ScAl3Ga4O12 (R3)

ScAl3Ga4O12 was built from InGaO3 (R-3; itself made from In2O3 by substitution) by replacing In by Al, then replacing 25% of the Al by Sc in an ordered pattern.

Method
PBEsol: plane-wave DFT (VASP), gave the structure
SevenNet-l3i5: machine-learned potential, relaxed for itself

Computing times, on virtual CPUs of a shared server
Method | k-points | One run
PBEsol (VASP) | 5×5×5 | 3.5 min on 2 CPUs
SevenNet-l3i5 | n/a | 2.4 s on 1 CPU
One run is the wall time to compute the 20-atom cell from scratch, at fixed geometry with those k-points, plus any analysis of its bands, orbitals and charges, which differs between methods.

In PBEsol, the valence edge lies off the points of symmetry and was only roughly located, which at times puts the hole mass 10% or more off.

Structure
data_ScAl3Ga4O12
_symmetry_space_group_name_H-M 'R3'
_symmetry_Int_Tables_number 146
_cell_length_a 4.964
_cell_length_b 4.964
_cell_length_c 26.739
_cell_angle_alpha 90
_cell_angle_beta 90
_cell_angle_gamma 120
loop_
_atom_site_label
_atom_site_fract_x
_atom_site_fract_y
_atom_site_fract_z
O1 0.3676 0.0217 0.2102
O2 0.0265 0.3455 0.0403
O3 0.0251 0.6596 0.2894
O4 0.3009 0.2785 0.1247
Ga1 0 0 0.3203
Ga2 0 0 0.8235
Ga3 0 0 0.1801
Ga4 0 0 0.6783
Sc1 0 0 0.4286
Al1 0 0 0.9257
Al2 0 0 0.0735
Al3 0 0 0.5759

Stability
At 0 K, SevenNet-l3i5 finds no imaginary vibration in a supercell of 80 atoms. Its PBEsol energy of mixing from AlGaO3 and ScGaO3 in the R-3 structure is +21 meV/atom.

Properties
Property | Method and value
Band gap (eV) | PBEsol gives 4.00
Formation energy (eV/atom) | PBEsol gives −2.583, SevenNet-l3i5 gives −2.449
Volume per atom (Å³) | PBEsol gives 9.51, SevenNet-l3i5 gives 9.78
Bulk modulus (GPa) | SevenNet-l3i5 gives 204
Harmonic-mean electron mass (m_e) | PBEsol gives 0.337
Harmonic-mean hole mass (m_e) | PBEsol gives 1.94

In PBEsol the gap is indirect; the valence edge is mainly O p; the conduction edge is mainly Ga s and O s.